Crystal record: Pd2Ni2SnGe (P-1)

This crystal was built from PdNiSn (P21/m) by replacing 50% of the Sn by Ge in an ordered pattern.

We optimised the atoms and lattice with plane-wave r2SCAN in our DFT code, keeping the symmetry. For comparison we relaxed it with the hybrid HSE06 (our DFT code), PBEsol (our DFT code) and the machine-learned potential MACE-MPA-0.

Computing times, on virtual CPUs of a shared AMD EPYC server
Method | k-points | One run
r2SCAN (our DFT code) | 7×7×5 | 1.8 min on 2 CPUs
r2SCAN (VASP) | 7×7×5 | not given
PBEsol (our DFT code) | 7×7×5 | 2.5 min on 1 CPU
r2SCAN (our DFT code, second run) | 7×7×5 | 79 s on 2 CPUs
HSE06 (our DFT code) | 7×7×5 | 1.7 min on 12 CPUs
MACE-MPA-0 | n/a | under 1 s on 1 CPU
One run is the wall time to compute the 12-atom cell from scratch, at fixed geometry with those k-points, plus any analysis of its bands, orbitals and charges, which differs between methods.

The relaxed crystal lies within 0.1 Å of the higher symmetry C2/m. In a test of crystals so near a higher symmetry, about one in twenty had stopped over 1 meV per atom short of its minimum. The properties listed below are for a state with no moment on Ni. HSE06 tends to make a metal's bands too wide and its moments too large, so a GGA is often nearer to measurement. The density of states is a broadened average over interpolated bands, and can be 20% or more from the value at the Fermi level itself.

Triclinic, P-1 (No. 2), with a = 5.197 Å, b = 5.333 Å, c = 7.261 Å, α = 108.3°, β = 111.0°, γ = 90.2°
Ni 2i (0.002, 0.262, 0.503), 2i (0.500, 0.261, 0.502)
Pd 2i (0.582, 0.366, 0.163), 2i (0.064, 0.808, 0.128)
Ge 2i (0.130, 0.388, 0.261)
Sn 2i (0.380, 0.100, 0.760)

Property | r2SCAN | HSE06 | PBEsol | MACE-MPA-0
Formation energy (eV/atom) | −0.337 | −0.482 | −0.400 | −0.365
Volume per atom (Å³) | 14.74 | 14.63 | 14.47 | 15.16
Bulk modulus (GPa) | n/a | n/a | 163 | 135
Density of states within 0.4 eV of E_F (states/eV per atom) | 0.27 | 0.19 | 0.28 | n/a
Shear modulus (GPa) | n/a | n/a | 32 | 24
Debye temperature from elasticity (K) | n/a | n/a | 247 | 216

It has no band gap in r2SCAN. It has none in HSE06 either.

At 0 K, PBEsol finds no imaginary vibration at the zone centre. Its r2SCAN energy of mixing from PdNiSn and PdNiGe in the P21/m structure is +36 meV/atom.